Crystal record: CaV2Se4 (C2/m)

This crystal was modelled from MgV2Se4 (C2/m) by replacing Mg by Ca.

The geometry is from r2SCAN (VASP, 500 eV cutoff) under symmetry constraints. Values from PBEsol (GPAW) and the machine-learned potential PET-OMat-S follow a separate relaxation.

Computing times, on virtual CPUs of a shared Intel Xeon server
Method | k-points | One run
r2SCAN (VASP) | 12×7×12 | not given
PBEsol (GPAW) | 12×7×12 | 13 min on 8 CPUs
PET-OMat-S | n/a | under 1 s on 1 CPU
PBEsol+DMFT (w2dynamics) | 10×6×10 | not given
One run is the wall time to compute the 7-atom cell from scratch, at fixed geometry with those k-points, plus any analysis of its bands, orbitals and charges, which differs between methods. DMFT's k-points and times are for primitive cells, which can have fewer atoms, and one run covers its bands and all the iterations of its loop.

Bulk CaV2Se4 was computed with parallel spins. At its relaxed geometry under PBEsol, one antiparallel start ends about 135 meV per magnetic atom higher, and no other order was tried.

Property | r2SCAN | PBEsol | PET-OMat-S
Band gap (eV) | 0.50 | 0.24 | n/a
Formation energy (eV/atom) | −1.344 | −1.046 | −1.042
Spin moment per atom (μB) | 0.57 | 0.57 | n/a
Volume per atom (Å³) | 22.78 | 21.83 | 23.08
Bulk modulus (GPa) | n/a | n/a | 53
Harmonic-mean hole mass (m_e) | 1.85 | n/a | n/a

In r2SCAN the valence edge is mainly V d; the conduction edge is mainly V d. Dynamical mean-field theory (PBEsol+DMFT in w2dynamics; U = 4.9 eV and J = 0.64 eV on V d; a static U of 3 eV on Se p) describes the paramagnet at 600 K. Such results depend on U and J, and some true Mott insulators stay metals. The paramagnet is a bad metal, in which d electrons of V scatter too strongly to form quasiparticles, so it has no mass enhancement. It has unscreened d moments of up to 2.0 μB.

At 0 K, PET-OMat-S finds no imaginary vibration in a supercell of 28 atoms.

The crystal is monoclinic (C2/m). Its primitive cell in POSCAR format:
CaV2Se4
1.0
0 3.7836 0
-2.3571 0 5.7412
7.264 -1.8918 0.1892
Ca V Se
1 2 4
Direct
0 0 0
0.2543 0.2927 0.5086
0.7457 0.7073 0.4914
0.1334 0.4901 0.2668
0.8666 0.5099 0.7332
0.3459 0.9929 0.6918
0.6541 0.0071 0.3082

Ca has 6 Se at 2.92 to 2.97 Å; V has 6 Se at 2.47 to 2.65 Å.